Relaxed structures: In4PAs2Sb

Biaxial strain was applied to In4PAs2Sb in the (001) plane. Positive strain is tensile. Indices refer to the conventional cell of the ordered crystal (Pmm2). On the tetragonal axes of the simpler crystal in which P and Sb aren't told apart, (001) is of the type {001}. The atoms and the rest of the lattice relaxed, so that the only stress is the imposed one.

In4PAs2Sb (Pmm2), relaxed in PBEsol (VASP):
{"group": "Pmm2", "cell": {"a": 4.341, "b": 8.717, "c": 6.127}, "sites": [["As", "2h", 0.5, 0.2387, 0.9991], ["In", "1c", 0.5, 0, 0.7302], ["In", "1d", 0.5, 0.5, 0.7808], ["In", "2g", 0, 0.2318, 0.2462], ["P", "1a", 0, 0, 0.5002], ["Sb", "1b", 0, 0.5, 0.4981]]}

In4PAs2Sb (Pmm2), -2.4% biaxial strain in the (001) plane, relaxed in PBEsol (VASP):
{"group": "Pmm2", "cell": {"a": 4.237, "b": 8.508, "c": 6.288}, "sites": [["As", "2h", 0.5, 0.2375, 0.999], ["In", "1c", 0.5, 0, 0.7291], ["In", "1d", 0.5, 0.5, 0.7817], ["In", "2g", 0, 0.2322, 0.2462], ["P", "1a", 0, 0, 0.4993], ["Sb", "1b", 0, 0.5, 0.4994]]}

In4PAs2Sb (Pmm2), -1.2% biaxial strain in the (001) plane, relaxed in PBEsol (VASP):
{"group": "Pmm2", "cell": {"a": 4.289, "b": 8.613, "c": 6.208}, "sites": [["As", "2h", 0.5, 0.2381, 0.9991], ["In", "1c", 0.5, 0, 0.7296], ["In", "1d", 0.5, 0.5, 0.7813], ["In", "2g", 0, 0.232, 0.2462], ["P", "1a", 0, 0, 0.4997], ["Sb", "1b", 0, 0.5, 0.4987]]}

In4PAs2Sb (Pmm2), +1.2% biaxial strain in the (001) plane, relaxed in PBEsol (VASP):
{"group": "Pmm2", "cell": {"a": 4.393, "b": 8.822, "c": 6.044}, "sites": [["As", "2h", 0.5, 0.2393, 0.9992], ["In", "1c", 0.5, 0, 0.7307], ["In", "1d", 0.5, 0.5, 0.7803], ["In", "2g", 0, 0.2315, 0.2462], ["P", "1a", 0, 0, 0.5006], ["Sb", "1b", 0, 0.5, 0.4975]]}

In4PAs2Sb (Pmm2), +2.4% biaxial strain in the (001) plane, relaxed in PBEsol (VASP):
{"group": "Pmm2", "cell": {"a": 4.445, "b": 8.927, "c": 5.954}, "sites": [["As", "2h", 0.5, 0.2398, 0.9993], ["In", "1c", 0.5, 0, 0.7313], ["In", "1d", 0.5, 0.5, 0.7795], ["In", "2g", 0, 0.2314, 0.2462], ["P", "1a", 0, 0, 0.5011], ["Sb", "1b", 0, 0.5, 0.497]]}

In4PAs2Sb (Pmm2), +2.4% biaxial strain in the (001) plane, other dimensions held, relaxed in PBEsol (VASP):
{"group": "Pmm2", "cell": {"a": 4.445, "b": 8.927, "c": 6.127}, "sites": [["As", "2h", 0.5, 0.2396, 0.9993], ["In", "1c", 0.5, 0, 0.7315], ["In", "1d", 0.5, 0.5, 0.7793], ["In", "2g", 0, 0.2315, 0.2464], ["P", "1a", 0, 0, 0.4999], ["Sb", "1b", 0, 0.5, 0.4979]]}
